Crystal record: Be3ZnO3Se (Pm)

This crystal was modelled from Be3ZnO3S (Pm; itself made from BeO by substitution) by replacing S by Se.

Method
Structure relaxed by PBEsol in the program VASP. Also run on that structure: the hybrid HSE06@PBE (GPAW). Relaxed separately: the machine-learned potential SevenNet-0.

Computing times, on virtual CPUs of a shared server
Method | k-points | One run
PBEsol (VASP) | 8×12×7 | not given
HSE06@PBE (GPAW) | 4×7×4 | 5.8 min on 4 CPUs
SevenNet-0 | n/a | under 1 s on 1 CPU
One run is the wall time to compute the 8-atom cell from scratch, at fixed geometry with those k-points, plus any analysis of its bands, orbitals and charges, which differs between methods.

Structure
data_Be3ZnO3Se
_symmetry_space_group_name_H-M 'Pm'
_symmetry_Int_Tables_number 6
_cell_length_a 5.156
_cell_length_b 3.132
_cell_length_c 5.396
_cell_angle_alpha 90
_cell_angle_beta 94.9
_cell_angle_gamma 90
loop_
_atom_site_label
_atom_site_fract_x
_atom_site_fract_y
_atom_site_fract_z
Be1 0.3617 0 0.6043
Be2 0.125 0.5 0.2379
Be3 0.8217 0 0.3395
O1 0.1678 0 0.3572
O2 0.8091 0.5 0.2007
O3 0.6749 0 0.5904
Se1 0.2591 0.5 0.8551
Zn1 0.7807 0.5 0.8148

Zn has 3 O at 2.03 to 2.07 and 2 Se at 2.46 to 2.72 Å.

Properties
Property | Method and value
Band gap (eV) | PBEsol gives 0.32, HSE06@PBE gives 1.29
Formation energy (eV/atom) | PBEsol gives −1.836, SevenNet-0 gives −1.793
Volume per atom (Å³) | PBEsol gives 10.85, SevenNet-0 gives 11.53
Bulk modulus (GPa) | SevenNet-0 gives 85
Harmonic-mean electron mass (m_e) | PBEsol gives 0.369

In PBEsol the gap is direct; the valence edge is mainly Se p; the conduction edge is mainly Zn s and O s.

Stability
At 0 K, SevenNet-0 finds no imaginary vibration in a supercell of 32 atoms.